Relaxed structures: BaMnWO6

A uniaxial stress strained BaMnWO6 along [11-20]. Positive strain is tensile. The atoms and the rest of the lattice relaxed, so that the only stress is the imposed one.

BaMnWO6 (P312), -2% uniaxial strain along [11-20], spin-polarized, relaxed in HSE06:
{"group": "C2", "cell": {"a": 4.996, "b": 8.91, "c": 5.77, "beta": 90.89}, "sites": [["Ba", "2a", 0, 0.999, 0], ["Mn", "2b", 0, 0.3348, 0.5], ["O", "4c", 0.1066, 0.499, 0.3137], ["O", "4c", 0.1877, 0.1973, 0.3142], ["O", "4c", 0.1925, 0.8043, 0.3136], ["W", "2b", 0, 0.6652, 0.5]]}

BaMnWO6 (P312), -2% uniaxial strain along [11-20], spin-polarized, relaxed in PBEsol:
{"group": "C2", "cell": {"a": 4.994, "b": 8.911, "c": 5.705, "beta": 90.98}, "sites": [["Ba", "2a", 0, 0.9991, 0], ["Mn", "2b", 0, 0.3349, 0.5], ["O", "4c", 0.1072, 0.4983, 0.3104], ["O", "4c", 0.1858, 0.1972, 0.3109], ["O", "4c", 0.1927, 0.805, 0.3103], ["W", "2b", 0, 0.6651, 0.5]]}

BaMnWO6 (P312), -2% uniaxial strain along [11-20], spin-polarized, relaxed in r2SCAN:
{"group": "C2", "cell": {"a": 5.009, "b": 8.937, "c": 5.765, "beta": 90.96}, "sites": [["Ba", "2a", 0, 0.9991, 0], ["Mn", "2b", 0, 0.3348, 0.5], ["O", "4c", 0.1062, 0.4988, 0.3123], ["O", "4c", 0.1873, 0.1974, 0.3129], ["O", "4c", 0.1925, 0.8042, 0.3123], ["W", "2b", 0, 0.6651, 0.5]]}

BaMnWO6 (P312), -1% uniaxial strain along [11-20], spin-polarized, relaxed in HSE06:
{"group": "C2", "cell": {"a": 5.047, "b": 8.871, "c": 5.755, "beta": 90.43}, "sites": [["Ba", "2a", 0, 0.9995, 0], ["Mn", "2b", 0, 0.3341, 0.5], ["O", "4c", 0.1072, 0.4989, 0.3136], ["O", "4c", 0.1912, 0.1971, 0.3138], ["O", "4c", 0.1954, 0.8043, 0.3134], ["W", "2b", 0, 0.6659, 0.5]]}

BaMnWO6 (P312), -1% uniaxial strain along [11-20], spin-polarized, relaxed in PBEsol:
{"group": "C2", "cell": {"a": 5.045, "b": 8.869, "c": 5.69, "beta": 90.47}, "sites": [["Ba", "2a", 0, 0.9995, 0], ["Mn", "2b", 0, 0.3341, 0.5], ["O", "4c", 0.1079, 0.4982, 0.3103], ["O", "4c", 0.1895, 0.197, 0.3104], ["O", "4c", 0.1958, 0.805, 0.3102], ["W", "2b", 0, 0.6659, 0.5]]}

BaMnWO6 (P312), -1% uniaxial strain along [11-20], spin-polarized, relaxed in r2SCAN:
{"group": "C2", "cell": {"a": 5.061, "b": 8.895, "c": 5.75, "beta": 90.46}, "sites": [["Ba", "2a", 0, 0.9995, 0], ["Mn", "2b", 0, 0.3341, 0.5], ["O", "4c", 0.1068, 0.4988, 0.3121], ["O", "4c", 0.1909, 0.1973, 0.3124], ["O", "4c", 0.1956, 0.8043, 0.3121], ["W", "2b", 0, 0.6659, 0.5]]}

BaMnWO6 (P312), +1% uniaxial strain along [11-20], spin-polarized, relaxed in HSE06:
{"group": "C2", "cell": {"a": 5.149, "b": 8.793, "c": 5.726, "beta": 90.39}, "sites": [["Ba", "2a", 0, 0.9995, 0], ["Mn", "2b", 0, 0.6674, 0.5], ["O", "4c", 0.1076, 0.5013, 0.687], ["O", "4c", 0.1974, 0.8034, 0.687], ["O", "4c", 0.2003, 0.1956, 0.6867], ["W", "2b", 0, 0.3326, 0.5]]}

BaMnWO6 (P312), +1% uniaxial strain along [11-20], spin-polarized, relaxed in PBEsol:
{"group": "C2", "cell": {"a": 5.147, "b": 8.787, "c": 5.658, "beta": 90.43}, "sites": [["Ba", "2a", 0, 0.9995, 0], ["Mn", "2b", 0, 0.6674, 0.5], ["O", "4c", 0.1086, 0.502, 0.6904], ["O", "4c", 0.1961, 0.8035, 0.6904], ["O", "4c", 0.2012, 0.1947, 0.6901], ["W", "2b", 0, 0.3326, 0.5]]}

BaMnWO6 (P312), +1% uniaxial strain along [11-20], spin-polarized, relaxed in r2SCAN:
{"group": "C2", "cell": {"a": 5.163, "b": 8.814, "c": 5.719, "beta": 90.42}, "sites": [["Ba", "2a", 0, 0.9995, 0], ["Mn", "2b", 0, 0.6674, 0.5], ["O", "4c", 0.1074, 0.5014, 0.6885], ["O", "4c", 0.1974, 0.8032, 0.6885], ["O", "4c", 0.2009, 0.1956, 0.6882], ["W", "2b", 0, 0.3326, 0.5]]}

BaMnWO6 (P312), +2% uniaxial strain along [11-20], spin-polarized, relaxed in HSE06:
{"group": "C2", "cell": {"a": 5.2, "b": 8.755, "c": 5.711, "beta": 90.74}, "sites": [["Ba", "2a", 0, 0.9989, 0], ["Mn", "2b", 0, 0.6681, 0.5], ["O", "4c", 0.1075, 0.5014, 0.6874], ["O", "4c", 0.2002, 0.8037, 0.6874], ["O", "4c", 0.2024, 0.1954, 0.6866], ["W", "2b", 0, 0.332, 0.5]]}

BaMnWO6 (P312), +2% uniaxial strain along [11-20], spin-polarized, relaxed in PBEsol:
{"group": "C2", "cell": {"a": 5.199, "b": 8.746, "c": 5.642, "beta": 90.84}, "sites": [["Ba", "2a", 0, 0.9989, 0], ["Mn", "2b", 0, 0.6682, 0.5], ["O", "4c", 0.1085, 0.5021, 0.6909], ["O", "4c", 0.1991, 0.8038, 0.6908], ["O", "4c", 0.2036, 0.1946, 0.6902], ["W", "2b", 0, 0.3318, 0.5]]}

BaMnWO6 (P312), +2% uniaxial strain along [11-20], spin-polarized, relaxed in r2SCAN:
{"group": "C2", "cell": {"a": 5.214, "b": 8.774, "c": 5.703, "beta": 90.82}, "sites": [["Ba", "2a", 0, 0.9989, 0], ["Mn", "2b", 0, 0.6682, 0.5], ["O", "4c", 0.1075, 0.5016, 0.6889], ["O", "4c", 0.2004, 0.8035, 0.689], ["O", "4c", 0.2032, 0.1955, 0.6882], ["W", "2b", 0, 0.3319, 0.5]]}

BaMnWO6 (P312), +2% uniaxial strain along [11-20], other dimensions held, spin-polarized, relaxed in HSE06:
{"group": "C2", "cell": {"a": 5.2, "b": 8.831, "c": 5.741, "beta": 90.0}, "sites": [["Ba", "2a", 0, 0.9993, 0], ["Mn", "2b", 0, 0.6676, 0.5], ["O", "4c", 0.1051, 0.501, 0.6862], ["O", "4c", 0.1976, 0.8031, 0.6861], ["O", "4c", 0.1994, 0.1961, 0.6855], ["W", "2b", 0, 0.3325, 0.5]]}

BaMnWO6 (P312), +2% uniaxial strain along [11-20], other dimensions held, spin-polarized, relaxed in PBEsol:
{"group": "C2", "cell": {"a": 5.198, "b": 8.827, "c": 5.674, "beta": 90.0}, "sites": [["Ba", "2a", 0, 0.9994, 0], ["Mn", "2b", 0, 0.6676, 0.5], ["O", "4c", 0.1061, 0.5018, 0.6895], ["O", "4c", 0.1961, 0.8032, 0.6893], ["O", "4c", 0.2001, 0.1953, 0.6887], ["W", "2b", 0, 0.3325, 0.5]]}

BaMnWO6 (P312), +2% uniaxial strain along [11-20], other dimensions held, spin-polarized, relaxed in r2SCAN:
{"group": "C2", "cell": {"a": 5.214, "b": 8.854, "c": 5.735, "beta": 90.0}, "sites": [["Ba", "2a", 0, 0.9994, 0], ["Mn", "2b", 0, 0.6676, 0.5], ["O", "4c", 0.105, 0.5012, 0.6877], ["O", "4c", 0.1974, 0.8029, 0.6876], ["O", "4c", 0.1998, 0.1961, 0.6869], ["W", "2b", 0, 0.3325, 0.5]]}
